Relaxed structures: Al6P2As3Sb

One point defect at a time was put into Al6P2As3Sb: Al vacancy (site 2 of 6); As-on-Al antisite (site 4 of 6); F interstitial. The perfect cell has 24 atoms. Its lattice was held, and the atoms relaxed.

Al6P2As3Sb (Pmm2), relaxed in PBEsol:
{"group": "Pmm2", "cell": {"a": 4.023, "b": 4.023, "c": 17.02}, "sites": [["Al", "1b", 0, 0.5, 0.1553], ["Al", "1b", 0, 0.5, 0.5151], ["Al", "1b", 0, 0.5, 0.8229], ["Al", "1c", 0.5, 0, 0.349], ["Al", "1c", 0.5, 0, 0.669], ["Al", "1c", 0.5, 0, 0.9888], ["As", "1a", 0, 0, 0.072], ["As", "1a", 0, 0, 0.4321], ["As", "1d", 0.5, 0.5, 0.9058], ["P", "1a", 0, 0, 0.7458], ["P", "1d", 0.5, 0.5, 0.5921], ["Sb", "1d", 0.5, 0.5, 0.2521]]}

A neutral Al vacancy (site 2 of 6) in Al6P2As3Sb (Pmm2), 24-atom cell, spin-polarized, relaxed in PBEsol:
23
Lattice="-4.0233 4.0233 0 4.0233 4.0233 0 0 -4.0233 -17.0202" pbc="T T T"
Al 0 0 -16.652
Al 0 4.023 -16.652
As 2.012 -0.101 -15.245
As -2.012 0.101 -15.245
Al 2.012 2.012 -13.977
P 0.036 -2.012 -12.822
P -0.036 2.012 -12.822
Al 0 0 -11.549
Al 0 4.023 -11.549
P -2.012 -0.005 -10.173
P 2.012 0.005 -10.173
Al -2.012 2.012 -8.873
Al 2.012 2.012 -8.872
As 0 2.012 -7.407
As 0 6.035 -7.407
Al 0 0 -5.99
Al 0 4.023 -5.99
Sb -2.012 4.031 -4.265
Sb 2.012 4.016 -4.265
Al -2.012 2.012 -2.552
Al 2.012 2.012 -2.527
As -0.016 2.012 -1.124
As 0.016 6.035 -1.124

A neutral As-on-Al antisite (site 4 of 6) in Al6P2As3Sb (Pmm2), 24-atom cell, relaxed in PBEsol:
24
Lattice="-4.0233 4.0233 0 4.0233 4.0233 0 0 -4.0233 -17.0202" pbc="T T T"
Al 0 0 -16.823
Al 0 4.023 -16.823
As -2.012 -0.011 -15.421
As 2.012 0.011 -15.421
Al -2.012 2.012 -14.037
Al 2.012 2.012 -14
P 0.014 -2.012 -12.718
P -0.014 2.012 -12.718
Al 0 0 -11.422
Al 0 4.023 -11.422
P -2.012 -0.083 -10.144
P 2.012 0.083 -10.144
As -2.012 2.012 -8.77
Al 2.012 2.012 -8.813
As 0.109 2.012 -7.296
As -0.109 6.035 -7.296
Al 0 0 -5.904
Al 0 4.023 -5.904
Sb -2.012 4.008 -4.263
Sb 2.012 4.039 -4.263
Al -2.012 2.012 -2.597
Al 2.012 2.012 -2.637
As 0.012 2.012 -1.212
As -0.012 6.035 -1.212

A neutral As-on-Al antisite (site 4 of 6) in Al6P2As3Sb (Pmm2), 24-atom cell, relaxed in r2SCAN:
24
Lattice="-4.0277 4.0277 0 4.0277 4.0277 0 0 -4.0277 -17.0565" pbc="T T T"
Al 0 0 -16.862
Al 0 4.028 -16.862
As -2.014 -0.01 -15.462
As 2.014 0.01 -15.462
Al -2.014 2.014 -14.076
Al 2.014 2.014 -14.042
P 0.016 -2.014 -12.753
P -0.016 2.014 -12.753
Al 0 0 -11.45
Al 0 4.028 -11.45
P -2.014 -0.099 -10.17
P 2.014 0.099 -10.17
As -2.014 2.014 -8.787
Al 2.014 2.014 -8.817
As 0.112 2.014 -7.298
As -0.112 6.042 -7.298
Al 0 0 -5.909
Al 0 4.028 -5.909
Sb -2.014 4.013 -4.267
Sb 2.014 4.043 -4.267
Al -2.014 2.014 -2.602
Al 2.014 2.014 -2.638
As 0.01 2.014 -1.215
As -0.01 6.042 -1.215

A neutral F interstitial in Al6P2As3Sb (Pmm2), 24-atom cell, relaxed in PBEsol:
25
Lattice="-4.0233 4.0233 0 4.0233 4.0233 0 0 -4.0233 -17.0202" pbc="T T T"
Al 0.119 0 -16.717
Al 0.042 4.023 -16.717
As -1.931 0 -15.373
As 2.092 0 -15.301
Al -1.931 1.993 -13.936
Al 2.092 2.031 -13.936
P 0.08 -2.012 -12.659
P 0.08 2.012 -12.659
Al 0.088 0 -11.364
Al 0.073 4.023 -11.364
P -1.931 0 -10.1
P 2.092 0 -10.077
Al -1.931 2.007 -8.777
Al 2.092 2.017 -8.777
As 0.08 2.012 -7.394
As 0.08 6.035 -7.394
F 2.092 4.023 -6.889
Al -0.239 0 -6.07
Al 0.4 4.023 -6.07
Sb -1.931 4.023 -4.442
Sb 2.092 4.023 -3.966
Al 2.092 1.849 -2.5
Al -1.931 2.174 -2.5
As 0.08 2.012 -1.11
As 0.08 6.035 -1.11

A neutral F interstitial in Al6P2As3Sb (Pmm2), 24-atom cell, relaxed in r2SCAN:
25
Lattice="-4.0277 4.0277 0 4.0277 4.0277 0 0 -4.0277 -17.0565" pbc="T T T"
Al 0.112 0 -16.751
Al 0.049 4.028 -16.751
As -1.933 0 -15.4
As 2.094 0 -15.346
Al -1.933 2.001 -13.972
Al 2.094 2.027 -13.972
P 0.081 -2.014 -12.692
P 0.081 2.014 -12.692
Al 0.084 0 -11.391
Al 0.078 4.028 -11.391
P -1.933 0 -10.117
P 2.094 0 -10.106
Al -1.933 2.015 -8.797
Al 2.094 2.013 -8.797
As 0.081 2.014 -7.414
As 0.081 6.042 -7.414
F 2.094 4.028 -6.882
Al -0.244 0 -6.096
Al 0.405 4.028 -6.096
Sb -1.933 4.028 -4.427
Sb 2.094 4.028 -3.981
Al 2.094 1.871 -2.495
Al -1.933 2.156 -2.495
As 0.081 2.014 -1.106
As 0.081 6.042 -1.106
